Relaxed structures: Pt4Cu

Films of Pt4Cu with (110) faces were cut to different thicknesses. Each has the bulk's composition, and bare surfaces. Indices refer to the conventional cell of the ordered crystal (I4/m). On the cubic axes of the simpler crystal in which Cu and Pt aren't told apart, (110) is of the type {210}. The in-plane lattice was held at the bulk's, and all atoms relaxed.

The (110) surface of Pt4Cu (I4/m), 4.3 Å film, relaxed in r2SCAN:
5
Lattice="4.7526 0.0044 0 -1.5946 3.5473 0 0 0 16.4802" pbc="T T F"
Pt 2.434 3.226 6.801
Pt 1.629 0.732 7.182
Cu -0.797 1.774 8.24
Pt 1.529 2.819 9.298
Pt 0.724 0.325 9.679

The (110) surface of Pt4Cu (I4/m), 4.3 Å film, relaxed in PBEsol:
5
Lattice="4.7241 0 0 -1.5882 3.5332 0 0 0 16.4802" pbc="T T F"
Pt 2.443 3.222 6.801
Pt 1.648 0.741 7.211
Cu -0.794 1.767 8.24
Pt 1.488 2.793 9.269
Pt 0.693 0.311 9.679

The (110) surface of Pt4Cu (I4/m), 8.6 Å film, relaxed in r2SCAN:
10
Lattice="4.7526 0.0044 0 -1.5946 3.5473 0 0 0 20.7889" pbc="T T F"
Pt 2.48 3.247 6.714
Pt 1.677 0.754 7.271
Cu -0.693 1.821 8.181
Pt 1.538 2.824 9.106
Pt 0.752 0.338 9.973
Pt 3.203 1.44 10.816
Pt 0.822 2.502 11.683
Cu 3.054 3.505 12.608
Pt 2.279 1.024 13.518
Pt -0.119 2.078 14.075

The (110) surface of Pt4Cu (I4/m), 8.6 Å film, relaxed in PBEsol:
10
Lattice="4.7241 0 0 -1.5882 3.5332 0 0 0 20.7889" pbc="T T F"
Pt 2.466 3.232 6.733
Pt 1.67 0.751 7.299
Cu -0.692 1.813 8.2
Pt 1.536 2.814 9.115
Pt 0.755 0.339 9.971
Pt 3.175 1.427 10.818
Pt 0.806 2.486 11.674
Cu 3.033 3.487 12.589
Pt 2.26 1.016 13.49
Pt -0.125 2.067 14.056
